Relaxed structures: Sr3CaSi8

In Sr3CaSi8, every Ca atom was replaced by Mg, Y, La or Eu. Each began in the structure of Sr3CaSi8, and the atoms and the lattice relaxed within its symmetry.

Sr3CaSi8 (R32), relaxed in PBE (our DFT code):
{"group": "R32", "cell": {"a": 9.195, "c": 11.343}, "sites": [["Ca", "3b", 0, 0, 0.5], ["Si", "6c", 0, 0, 0.2066], ["Si", "18f", 0.0477, 0.5994, 0.9005], ["Sr", "9d", 0, 0.2501, 0]]}

Sr3CaSi8 (R32), relaxed in RPBE (GPAW):
{"group": "R32", "cell": {"a": 9.294, "c": 11.454}, "sites": [["Ca", "3b", 0, 0, 0.5], ["Si", "6c", 0, 0, 0.2069], ["Si", "18f", 0.0484, 0.6006, 0.9007], ["Sr", "9d", 0, 0.2503, 0]]}

Sr3CaSi8 (R32), relaxed in PBEsol (SIESTA):
{"group": "R32", "cell": {"a": 9.123, "c": 11.268}, "sites": [["Ca", "3b", 0, 0, 0.5], ["Si", "6c", 0, 0, 0.2059], ["Si", "18f", 0.0469, 0.598, 0.9002], ["Sr", "9d", 0, 0.2499, 0]]}

Sr3MgSi8 (R32), relaxed in r2SCAN (our DFT code):
{"group": "R32", "cell": {"a": 9.129, "c": 11.148}, "sites": [["Mg", "3b", 0, 0, 0.5], ["Si", "6c", 0, 0, 0.2215], ["Si", "18f", 0.0446, 0.5968, 0.8996], ["Sr", "9d", 0, 0.2519, 0]]}

Sr3YSi8 (R32), relaxed in r2SCAN (our DFT code):
{"group": "R32", "cell": {"a": 9.139, "c": 11.247}, "sites": [["Si", "6c", 0, 0, 0.2155], ["Si", "18f", 0.0454, 0.5979, 0.9006], ["Sr", "9d", 0, 0.2476, 0], ["Y", "3b", 0, 0, 0.5]]}

Sr3LaSi8 (R32), relaxed in RPBE (GPAW):
{"group": "R32", "cell": {"a": 9.328, "c": 11.455}, "sites": [["La", "3b", 0, 0, 0.5], ["Si", "6c", 0, 0, 0.208], ["Si", "18f", 0.0497, 0.6021, 0.9012], ["Sr", "9d", 0, 0.2478, 0]]}

Sr3LaSi8 (R32), relaxed in PBEsol (SIESTA):
{"group": "R32", "cell": {"a": 9.161, "c": 11.276}, "sites": [["La", "3b", 0, 0, 0.5], ["Si", "6c", 0, 0, 0.2055], ["Si", "18f", 0.0492, 0.6005, 0.9007], ["Sr", "9d", 0, 0.2482, 0]]}

Sr3EuSi8 (R32), spin-polarized, relaxed in r2SCAN (our DFT code):
{"group": "R32", "cell": {"a": 9.206, "c": 11.301}, "sites": [["Eu", "3b", 0, 0, 0.5], ["Si", "6c", 0, 0, 0.2057], ["Si", "18f", 0.05, 0.602, 0.9009], ["Sr", "9d", 0, 0.2495, 0]]}
